Relaxed structures: Sc6Ru5Ag

Films of Sc6Ru5Ag with (001) faces were cut to different thicknesses. Each has the bulk's composition, and bare surfaces. Indices refer to the conventional cell of the ordered crystal (Immm). On the cubic axes of the simpler crystal in which Ru and Ag aren't told apart, (001) is of the type {110}. The in-plane lattice was held at the bulk's, and all atoms relaxed.

Sc6Ru5Ag (Immm), relaxed in PBEsol (VASP):
{"group": "Immm", "cell": {"a": 4.526, "b": 6.418, "c": 13.494}, "sites": [["Ag", "2c", 0, 0, 0.5], ["Ru", "2b", 0, 0.5, 0.5], ["Ru", "4i", 0, 0, 0.1669], ["Ru", "4j", 0, 0.5, 0.1638], ["Sc", "4g", 0, 0.2361, 0], ["Sc", "8l", 0, 0.2573, 0.3283]]}

The (001) surface of Sc6Ru5Ag (Immm), 6.7 Å film, relaxed in r2SCAN (VASP):
12
Lattice="6.4851 0 0 0 4.5716 0 0 0 17.6329" pbc="T T F"
Sc 1.658 0 6.462
Sc 4.827 0 6.462
Ru 0 2.286 6.646
Ru 3.243 2.286 6.631
Ag 0 0 8.816
Ru 3.243 0 8.816
Sc 1.671 2.286 8.816
Sc 4.814 2.286 8.816
Ru 0 2.286 10.987
Ru 3.243 2.286 11.002
Sc 1.658 0 11.171
Sc 4.827 0 11.171

The (001) surface of Sc6Ru5Ag (Immm), 6.7 Å film, relaxed in PBEsol (VASP):
12
Lattice="6.4183 0 0 0 4.5263 0 0 0 17.6329" pbc="T T F"
Sc 1.644 0 6.474
Sc 4.775 0 6.474
Ru 0 2.263 6.681
Ru 3.209 2.263 6.661
Ag 0 0 8.816
Ru 3.209 0 8.816
Sc 1.654 2.263 8.816
Sc 4.764 2.263 8.816
Ru 0 2.263 10.952
Ru 3.209 2.263 10.972
Sc 1.644 0 11.159
Sc 4.775 0 11.159

The (001) surface of Sc6Ru5Ag (Immm), 13.5 Å film, relaxed in r2SCAN (VASP):
24
Lattice="6.4851 0 0 0 4.5716 0 0 0 24.3801" pbc="T T F"
Sc 1.668 0 6.45
Sc 4.817 0 6.45
Ru 3.243 2.286 6.581
Ru 0 2.286 6.69
Ru 3.243 0 8.74
Ag 0 0 8.787
Sc 1.704 2.286 8.782
Sc 4.782 2.286 8.782
Ru 0 2.286 11.03
Sc 1.671 0 11.132
Sc 4.814 0 11.132
Ru 3.243 2.286 11.051
Sc 1.572 2.286 13.248
Sc 4.913 2.286 13.248
Ru 0 0 13.329
Ru 3.243 0 13.35
Sc 1.539 0 15.598
Sc 4.946 0 15.598
Ru 0 2.286 15.641
Ag 3.243 2.286 15.593
Ru 3.243 0 17.69
Ru 0 0 17.8
Sc 1.575 2.286 17.93
Sc 4.91 2.286 17.93

The (001) surface of Sc6Ru5Ag (Immm), 13.5 Å film, relaxed in PBEsol (VASP):
24
Lattice="6.4183 0 0 0 4.5263 0 0 0 24.3801" pbc="T T F"
Sc 1.652 0 6.494
Sc 4.766 0 6.494
Ru 3.209 2.263 6.653
Ru 0 2.263 6.757
Ag 0 0 8.815
Ru 3.209 0 8.769
Sc 1.683 2.263 8.823
Sc 4.735 2.263 8.823
Ru 0 2.263 11.041
Sc 1.651 0 11.139
Sc 4.767 0 11.139
Ru 3.209 2.263 11.065
Sc 1.558 2.263 13.241
Sc 4.86 2.263 13.241
Ru 0 0 13.315
Ru 3.209 0 13.339
Sc 1.526 0 15.557
Sc 4.893 0 15.557
Ru 0 2.263 15.611
Ag 3.209 2.263 15.565
Ru 3.209 0 17.623
Ru 0 0 17.727
Sc 1.557 2.263 17.886
Sc 4.861 2.263 17.886

The (001) surface of Sc6Ru5Ag (Immm), 20.2 Å film, relaxed in r2SCAN (VASP):
36
Lattice="6.4851 0 0 0 4.5716 0 0 0 31.1272" pbc="T T F"
Sc 1.667 0 6.414
Sc 4.818 0 6.414
Ru 3.243 2.286 6.544
Ru 0 2.286 6.65
Ru 3.243 0 8.704
Sc 1.704 2.286 8.749
Sc 4.781 2.286 8.749
Ag 0 0 8.755
Ru 0 2.286 11.002
Ru 3.243 2.286 11.02
Sc 1.673 0 11.103
Sc 4.812 0 11.103
Sc 1.576 2.286 13.228
Sc 4.909 2.286 13.228
Ru 0 0 13.297
Ru 3.243 0 13.336
Sc 1.532 0 15.564
Sc 4.953 0 15.564
Ru 0 2.286 15.564
Ag 3.243 2.286 15.564
Ru 0 0 17.831
Ru 3.243 0 17.792
Sc 1.576 2.286 17.899
Sc 4.909 2.286 17.899
Sc 1.673 0 20.024
Sc 4.812 0 20.024
Ru 0 2.286 20.125
Ru 3.243 2.286 20.108
Ag 0 0 22.373
Ru 3.243 0 22.424
Sc 1.704 2.286 22.378
Sc 4.781 2.286 22.378
Ru 0 2.286 24.478
Ru 3.243 2.286 24.584
Sc 1.667 0 24.713
Sc 4.818 0 24.713

The (001) surface of Sc6Ru5Ag (Immm), 20.2 Å film, relaxed in PBEsol (VASP):
36
Lattice="6.4183 0 0 0 4.5263 0 0 0 31.1272" pbc="T T F"
Sc 1.651 0 6.495
Sc 4.767 0 6.495
Ru 3.209 2.263 6.649
Ru 0 2.263 6.751
Ag 0 0 8.815
Ru 3.209 0 8.765
Sc 1.684 2.263 8.823
Sc 4.734 2.263 8.823
Ru 0 2.263 11.045
Sc 1.652 0 11.143
Sc 4.766 0 11.143
Ru 3.209 2.263 11.067
Ru 0 0 13.317
Sc 1.561 2.263 13.251
Sc 4.858 2.263 13.251
Ru 3.209 0 13.355
Sc 1.518 0 15.564
Sc 4.9 0 15.564
Ru 0 2.263 15.564
Ag 3.209 2.263 15.564
Ru 0 0 17.81
Ru 3.209 0 17.772
Sc 1.561 2.263 17.876
Sc 4.858 2.263 17.876
Sc 1.652 0 19.984
Sc 4.766 0 19.984
Ru 0 2.263 20.082
Ru 3.209 2.263 20.06
Ag 0 0 22.313
Sc 1.684 2.263 22.305
Sc 4.734 2.263 22.305
Ru 3.209 0 22.362
Ru 0 2.263 24.377
Ru 3.209 2.263 24.478
Sc 1.651 0 24.633
Sc 4.767 0 24.633
